Orthorhombic Eu2Mn2RuGe5 from first principles

The starting structure is that of Er2Ru3Ge5 (Ibam), with Er replaced by Eu, and the Ru on one of its sites replaced by Mn.

VASP relaxed the atoms and the lattice in PBE+U, with PBE PAW potentials (Mn_pv, Ge_d, Ru_pv, Eu), a 520 eV cutoff, Gaussian smearing of 0.1 eV, U = 6 eV on Eu f and 5×5×5 k-points along the computed cell's own vectors. The spins are collinear and spin–orbit coupling is left out, so no moment has an orbital part. An atom's moment is the part within a sphere round it, so the atoms' moments needn't add up to the cell's. In a test, such moments on V to Ni lay typically 0.2 to 0.4 μB from measured ordered moments. In a test, a search of spin orders like the one below ended with antiparallel spins for three in four known antiferromagnets, and with parallel ones for seven in eight ferromagnets.

Computing times, on virtual CPUs of a shared server
Method | k-points | Work | Runs | Total CPU time
PBE+U (VASP) | 5×5×5 | 1 cell of 20 atoms, relaxed | 6 | 86 h
A total includes any relaxation, mostly from another method's geometry, and further runs for band edges, spin states, other properties or references, whose cells and meshes can differ.

The PBE+U formation energy is against the pure elements, each relaxed by the same method, and has no fitted corrections. In a test on known compounds, such values lay typically 0.05 eV per atom from measured enthalpies, and over 0.18 in one case of ten. It doesn't show whether the crystal is stable against other compounds.

Property | Method and value
Net spin moment of the 20-atom cell | PBE+U gives 18.01 μB
Formation energy | PBE+U gives −0.334 eV/atom
Volume | PBE+U gives 18.96 Å³ per atom

In PBE+U the state given has antiparallel spins that don't cancel, and no gap or one of under 0.1 eV. Its spins started with sizes of 4 μB on Mn and 7 μB on Eu. The crystal was first relaxed from a start with the spin of Eu opposed to those of the 3d metals, and two other patterns of signs were then tried at that geometry. The first state is the one given. The nearest other had parallel spins, with a net moment of 38.77 μB for this cell, and lay 26 meV per atom of Eu or Mn above it. An order that wasn't tried may lie lower. The relaxation kept the symmetry of the atoms and their starting spins. Any distortions of under 0.02 Å were then averaged out.

The crystal is orthorhombic, Ibam (No. 72), with a = 10.054 Å, b = 12.561 Å, c = 6.005 Å. These and the sites are of the conventional cell, and the computed one has 20 atoms.

Element | Site | Position | Spin moment in PBE+U (μB)
Mn | 8j | 0.4140, 0.1408, 0 | −2.75
Ge | 4b | 0, 1/2, 1/4 | 0.11
Ge | 8g | 0, 0.2132, 1/4 | 0.06
Ge | 8j | 0.1687, 0.0905, 0 | 0.04
Ru | 4a | 0, 0, 1/4 | 0.05
Eu | 8j | 0.2363, 0.3617, 0 | 6.71